Relaxed structures from a DFT study of Be on Ge's site in Ge (Fd-3m)

They can include metastable forms, forms that only their symmetry keeps from distorting, and reference structures, such as a clean host or a free molecule. Many lattices were held, and may come from another functional.

A supercell with the defect (1 Be and 63 Ge atoms, charge -2), relaxed in r2SCAN:
64
Lattice="0 0 11.3609 0 -11.3609 0 11.3609 0 0" pbc="T T T"
Ge 6.39 -10.651 0.711
Be 0.71 -10.649 0.712
Ge 3.514 -7.845 0.674
Ge 9.265 -7.845 0.749
Ge 0.71 -4.97 0.711
Ge 6.39 -4.97 0.711
Ge 3.515 -2.095 0.749
Ge 9.266 -2.094 0.673
Ge 10.768 -9.348 2.014
Ge 2.013 -0.591 2.013
Ge 4.949 -9.234 2.129
Ge 2.127 -6.411 2.129
Ge 7.819 -6.399 2.121
Ge 4.961 -3.541 2.121
Ge 10.653 -3.53 2.129
Ge 7.831 -0.708 2.129
Ge 3.515 -10.688 3.517
Ge 9.265 -10.612 3.517
Ge 0.671 -7.845 3.517
Ge 6.389 -7.817 3.544
Ge 3.543 -4.971 3.544
Ge 9.238 -4.969 3.544
Ge 0.748 -2.094 3.516
Ge 6.391 -2.123 3.544
Ge 2.127 -9.232 4.951
Ge 7.82 -9.24 4.963
Ge 4.966 -6.394 4.968
Ge 10.661 -6.398 4.963
Ge 2.12 -3.541 4.962
Ge 7.814 -3.547 4.968
Ge 4.962 -0.699 4.963
Ge 10.653 -0.707 4.952
Ge 0.71 -10.651 6.392
Ge 6.391 -10.65 6.392
Ge 3.543 -7.817 6.39
Ge 9.238 -7.817 6.393
Ge 0.71 -4.969 6.391
Ge 6.391 -4.971 6.391
Ge 3.543 -2.123 6.392
Ge 9.238 -2.124 6.391
Ge 4.961 -9.241 7.82
Ge 10.654 -9.233 7.832
Ge 2.119 -6.399 7.82
Ge 7.814 -6.394 7.816
Ge 4.967 -3.547 7.815
Ge 10.662 -3.541 7.821
Ge 2.128 -0.707 7.832
Ge 7.82 -0.7 7.821
Ge 6.391 -7.818 9.239
Ge 3.543 -4.97 9.238
Ge 9.238 -4.971 9.238
Ge 6.39 -2.124 9.238
Ge 9.266 -10.688 9.267
Ge 3.515 -10.613 9.267
Ge 0.748 -7.845 9.267
Ge 0.672 -2.094 9.268
Ge 7.831 -9.233 10.655
Ge 4.961 -6.399 10.662
Ge 10.653 -6.411 10.655
Ge 2.127 -3.53 10.654
Ge 7.82 -3.541 10.662
Ge 4.95 -0.708 10.654
Ge 2.012 -9.348 10.769
Ge 10.769 -0.59 10.771

A supercell with the defect (1 Be and 215 Ge atoms, charge -2), relaxed in r2SCAN:
216
Lattice="0 0 17.0413 0 -17.0413 0 17.0413 0 0" pbc="T T T"
Be 0.711 -16.332 0.709
Ge 6.372 -16.332 0.709
Ge 12.091 -16.332 0.709
Ge 3.511 -13.531 0.67
Ge 9.231 -13.496 0.709
Ge 14.951 -13.531 0.749
Ge 0.711 -10.671 0.709
Ge 6.385 -10.658 0.706
Ge 12.078 -10.658 0.713
Ge 3.547 -7.811 0.709
Ge 9.231 -7.811 0.709
Ge 14.916 -7.811 0.709
Ge 0.711 -4.952 0.709
Ge 6.385 -4.965 0.713
Ge 12.078 -4.965 0.706
Ge 3.511 -2.091 0.749
Ge 9.231 -2.127 0.709
Ge 14.951 -2.091 0.67
Ge 16.451 -15.031 2.01
Ge 2.009 -0.589 2.01
Ge 4.94 -14.912 2.129
Ge 10.658 -14.914 2.127
Ge 2.128 -12.1 2.129
Ge 7.806 -12.075 2.131
Ge 13.505 -12.085 2.118
Ge 4.965 -9.234 2.131
Ge 10.652 -9.232 2.128
Ge 16.334 -9.238 2.127
Ge 2.126 -6.382 2.127
Ge 7.808 -6.388 2.128
Ge 13.495 -6.385 2.131
Ge 4.955 -3.535 2.118
Ge 10.654 -3.545 2.131
Ge 16.332 -3.52 2.129
Ge 7.802 -0.706 2.127
Ge 13.52 -0.708 2.129
Ge 3.511 -16.372 3.51
Ge 9.231 -16.332 3.546
Ge 14.951 -16.292 3.51
Ge 0.671 -13.531 3.51
Ge 6.38 -13.502 3.54
Ge 12.08 -13.494 3.548
Ge 3.541 -10.663 3.54
Ge 9.231 -10.655 3.547
Ge 14.914 -10.66 3.548
Ge 0.711 -7.811 3.546
Ge 6.388 -7.812 3.547
Ge 12.075 -7.811 3.547
Ge 3.549 -4.963 3.548
Ge 9.232 -4.968 3.547
Ge 14.922 -4.959 3.54
Ge 0.751 -2.091 3.51
Ge 6.383 -2.129 3.548
Ge 12.083 -2.121 3.54
Ge 2.128 -14.912 4.941
Ge 16.332 -0.708 4.941
Ge 7.806 -14.911 4.967
Ge 13.505 -14.923 4.956
Ge 4.965 -12.075 4.967
Ge 10.653 -12.074 4.967
Ge 16.343 -12.085 4.956
Ge 2.129 -9.234 4.967
Ge 7.808 -9.231 4.969
Ge 13.495 -9.233 4.967
Ge 4.965 -6.387 4.967
Ge 10.652 -6.388 4.969
Ge 16.331 -6.385 4.967
Ge 2.117 -3.535 4.956
Ge 7.807 -3.545 4.967
Ge 13.495 -3.545 4.967
Ge 4.955 -0.697 4.956
Ge 10.654 -0.709 4.967
Ge 0.711 -16.332 6.37
Ge 6.385 -16.336 6.383
Ge 12.078 -16.328 6.383
Ge 3.541 -13.502 6.378
Ge 9.231 -13.494 6.387
Ge 14.914 -13.494 6.381
Ge 0.707 -10.658 6.383
Ge 6.388 -10.655 6.386
Ge 12.074 -10.654 6.388
Ge 3.549 -7.812 6.387
Ge 9.231 -7.811 6.388
Ge 14.914 -7.811 6.387
Ge 0.714 -4.965 6.383
Ge 6.389 -4.969 6.388
Ge 12.075 -4.967 6.386
Ge 3.549 -2.129 6.381
Ge 9.232 -2.128 6.387
Ge 14.922 -2.121 6.378
Ge 4.965 -14.911 7.807
Ge 10.652 -14.913 7.809
Ge 16.334 -14.914 7.804
Ge 2.129 -12.075 7.807
Ge 7.808 -12.073 7.81
Ge 13.495 -12.074 7.809
Ge 4.967 -9.231 7.81
Ge 10.651 -9.231 7.81
Ge 16.333 -9.232 7.809
Ge 2.127 -6.388 7.809
Ge 7.809 -6.389 7.81
Ge 13.493 -6.388 7.81
Ge 4.965 -3.545 7.809
Ge 10.652 -3.547 7.81
Ge 16.331 -3.545 7.807
Ge 2.126 -0.706 7.804
Ge 7.808 -0.707 7.809
Ge 13.495 -0.709 7.807
Ge 3.547 -16.332 9.23
Ge 9.231 -16.332 9.23
Ge 14.916 -16.332 9.23
Ge 0.711 -13.496 9.23
Ge 6.388 -13.494 9.23
Ge 12.075 -13.494 9.23
Ge 3.549 -10.655 9.23
Ge 9.231 -10.653 9.23
Ge 14.914 -10.655 9.23
Ge 0.711 -7.811 9.23
Ge 6.389 -7.811 9.23
Ge 12.074 -7.811 9.23
Ge 3.549 -4.968 9.23
Ge 9.231 -4.969 9.23
Ge 14.914 -4.968 9.23
Ge 0.711 -2.127 9.23
Ge 6.388 -2.128 9.23
Ge 12.075 -2.128 9.23
Ge 2.126 -14.914 10.659
Ge 7.808 -14.913 10.654
Ge 13.495 -14.911 10.656
Ge 4.965 -12.074 10.654
Ge 10.652 -12.073 10.653
Ge 16.331 -12.075 10.656
Ge 2.127 -9.232 10.654
Ge 7.809 -9.231 10.653
Ge 13.493 -9.231 10.653
Ge 4.967 -6.388 10.653
Ge 10.651 -6.389 10.653
Ge 16.333 -6.388 10.654
Ge 2.129 -3.545 10.656
Ge 7.808 -3.547 10.653
Ge 13.495 -3.545 10.654
Ge 4.965 -0.709 10.656
Ge 10.652 -0.707 10.654
Ge 16.334 -0.706 10.659
Ge 0.711 -16.332 12.09
Ge 6.385 -16.328 12.077
Ge 12.078 -16.336 12.077
Ge 3.549 -13.494 12.079
Ge 9.232 -13.494 12.073
Ge 14.922 -13.502 12.082
Ge 0.714 -10.658 12.077
Ge 6.389 -10.654 12.072
Ge 12.075 -10.655 12.074
Ge 3.549 -7.811 12.073
Ge 9.231 -7.811 12.072
Ge 14.914 -7.812 12.073
Ge 0.707 -4.965 12.077
Ge 6.388 -4.967 12.074
Ge 12.074 -4.969 12.072
Ge 3.541 -2.121 12.082
Ge 9.231 -2.128 12.073
Ge 14.914 -2.129 12.079
Ge 4.955 -14.923 13.507
Ge 10.654 -14.911 13.496
Ge 16.332 -14.912 13.522
Ge 2.117 -12.085 13.507
Ge 7.807 -12.074 13.496
Ge 13.495 -12.075 13.496
Ge 4.965 -9.233 13.496
Ge 10.652 -9.231 13.494
Ge 16.331 -9.234 13.496
Ge 2.129 -6.385 13.496
Ge 7.808 -6.388 13.494
Ge 13.495 -6.387 13.496
Ge 4.965 -3.545 13.496
Ge 10.653 -3.545 13.496
Ge 16.343 -3.535 13.507
Ge 2.128 -0.708 13.522
Ge 7.806 -0.709 13.496
Ge 13.505 -0.697 13.507
Ge 14.951 -16.372 14.95
Ge 9.231 -16.332 14.914
Ge 0.751 -13.531 14.95
Ge 6.383 -13.494 14.913
Ge 12.083 -13.502 14.921
Ge 3.549 -10.66 14.913
Ge 9.232 -10.655 14.913
Ge 14.922 -10.663 14.921
Ge 0.711 -7.811 14.914
Ge 6.388 -7.811 14.913
Ge 12.075 -7.812 14.913
Ge 3.541 -4.959 14.921
Ge 9.231 -4.968 14.913
Ge 14.914 -4.963 14.913
Ge 6.38 -2.121 14.921
Ge 12.08 -2.129 14.913
Ge 3.511 -16.292 14.95
Ge 0.671 -2.091 14.95
Ge 7.802 -14.914 16.336
Ge 13.52 -14.912 16.334
Ge 4.955 -12.085 16.344
Ge 10.654 -12.075 16.332
Ge 16.332 -12.1 16.334
Ge 2.126 -9.238 16.336
Ge 7.808 -9.232 16.334
Ge 13.495 -9.234 16.332
Ge 4.965 -6.385 16.332
Ge 10.652 -6.388 16.334
Ge 16.334 -6.382 16.336
Ge 2.128 -3.52 16.334
Ge 7.806 -3.545 16.332
Ge 13.505 -3.535 16.344
Ge 4.94 -0.708 16.334
Ge 10.658 -0.706 16.336
Ge 2.009 -15.031 16.452
Ge 16.451 -0.589 16.452

A supercell with the defect (1 Be and 63 Ge atoms, charge -2), relaxed in HSE06 with r2SCAN's correction to the forces for the k-mesh:
64
Lattice="0 0 11.3504 0 -11.3504 0 11.3504 0 0" pbc="T T T"
Be 0.709 -10.64 0.71
Ge 6.385 -10.642 0.709
Ge 3.512 -7.84 0.671
Ge 9.258 -7.839 0.747
Ge 0.71 -4.966 0.709
Ge 6.385 -4.966 0.708
Ge 3.513 -2.094 0.746
Ge 9.259 -2.093 0.67
Ge 10.758 -9.339 2.011
Ge 2.008 -0.589 2.009
Ge 4.944 -9.224 2.127
Ge 2.124 -6.404 2.127
Ge 7.811 -6.392 2.119
Ge 4.956 -3.537 2.119
Ge 10.642 -3.525 2.127
Ge 7.823 -0.706 2.127
Ge 3.512 -10.68 3.511
Ge 9.258 -10.603 3.512
Ge 0.671 -7.839 3.512
Ge 6.384 -7.811 3.539
Ge 3.541 -4.968 3.539
Ge 9.229 -4.965 3.539
Ge 0.749 -2.093 3.511
Ge 6.387 -2.122 3.539
Ge 2.124 -9.224 4.946
Ge 10.643 -0.706 4.947
Ge 7.811 -9.231 4.958
Ge 4.961 -6.387 4.963
Ge 10.649 -6.392 4.959
Ge 2.117 -3.537 4.957
Ge 7.806 -3.542 4.963
Ge 4.956 -0.699 4.957
Ge 0.71 -10.642 6.384
Ge 6.385 -10.642 6.384
Ge 3.541 -7.812 6.383
Ge 9.229 -7.811 6.385
Ge 0.711 -4.966 6.384
Ge 6.385 -4.967 6.384
Ge 3.541 -2.123 6.384
Ge 9.23 -2.122 6.383
Ge 4.956 -9.232 7.814
Ge 10.642 -9.223 7.825
Ge 2.117 -6.393 7.813
Ge 7.806 -6.387 7.809
Ge 4.961 -3.543 7.808
Ge 10.651 -3.537 7.814
Ge 2.125 -0.706 7.824
Ge 7.812 -0.698 7.814
Ge 6.386 -7.811 9.229
Ge 3.541 -4.966 9.228
Ge 9.23 -4.967 9.228
Ge 6.385 -2.123 9.228
Ge 9.259 -10.679 9.257
Ge 3.513 -10.604 9.257
Ge 0.748 -7.839 9.257
Ge 0.673 -2.093 9.257
Ge 7.823 -9.224 10.645
Ge 10.643 -6.404 10.645
Ge 2.125 -3.526 10.644
Ge 4.945 -0.707 10.644
Ge 4.956 -6.393 10.653
Ge 7.812 -3.537 10.652
Ge 2.008 -9.341 10.761
Ge 10.76 -0.588 10.761

A supercell with the defect (1 Be and 63 Ge atoms, charge -2), relaxed in PBEsol with r2SCAN's correction to the forces for the k-mesh:
64
Lattice="0 0 11.4023 0 -11.4023 0 11.4023 0 0" pbc="T T T"
Be 0.715 -10.692 0.711
Ge 6.416 -10.691 0.712
Ge 3.524 -7.88 0.672
Ge 0.713 -4.989 0.712
Ge 6.415 -4.989 0.712
Ge 9.305 -2.099 0.672
Ge 9.304 -7.878 0.753
Ge 3.527 -2.1 0.753
Ge 10.817 -9.393 2.01
Ge 2.009 -0.584 2.011
Ge 4.965 -9.268 2.135
Ge 2.133 -6.435 2.136
Ge 7.848 -6.423 2.128
Ge 4.978 -3.552 2.129
Ge 10.691 -3.54 2.136
Ge 7.861 -0.709 2.137
Ge 3.524 -10.731 3.523
Ge 9.304 -10.65 3.524
Ge 0.672 -7.879 3.523
Ge 0.753 -2.1 3.523
Ge 6.412 -7.848 3.554
Ge 3.556 -4.99 3.555
Ge 9.273 -4.988 3.555
Ge 6.416 -2.131 3.556
Ge 2.133 -9.266 4.968
Ge 7.848 -9.274 4.979
Ge 4.983 -6.417 4.985
Ge 10.7 -6.423 4.979
Ge 2.126 -3.552 4.979
Ge 7.842 -3.559 4.986
Ge 4.977 -0.7 4.979
Ge 10.691 -0.709 4.968
Ge 0.714 -10.691 6.414
Ge 6.415 -10.69 6.413
Ge 3.556 -7.848 6.412
Ge 9.273 -7.847 6.414
Ge 0.714 -4.989 6.413
Ge 6.414 -4.99 6.413
Ge 3.557 -2.131 6.414
Ge 9.272 -2.131 6.413
Ge 4.978 -9.273 7.85
Ge 7.842 -6.417 7.844
Ge 4.983 -3.559 7.843
Ge 10.691 -9.266 7.862
Ge 2.126 -6.423 7.851
Ge 10.7 -3.552 7.851
Ge 2.135 -0.709 7.863
Ge 7.849 -0.7 7.851
Ge 9.305 -10.73 9.303
Ge 3.527 -10.649 9.302
Ge 0.753 -7.879 9.303
Ge 6.415 -7.846 9.272
Ge 3.557 -4.989 9.271
Ge 9.272 -4.99 9.271
Ge 0.673 -2.1 9.303
Ge 6.414 -2.132 9.27
Ge 7.86 -9.265 10.694
Ge 4.976 -6.423 10.703
Ge 10.691 -6.434 10.693
Ge 7.849 -3.551 10.702
Ge 2.135 -3.54 10.694
Ge 4.967 -0.709 10.694
Ge 2.008 -9.391 10.818
Ge 10.816 -0.583 10.819
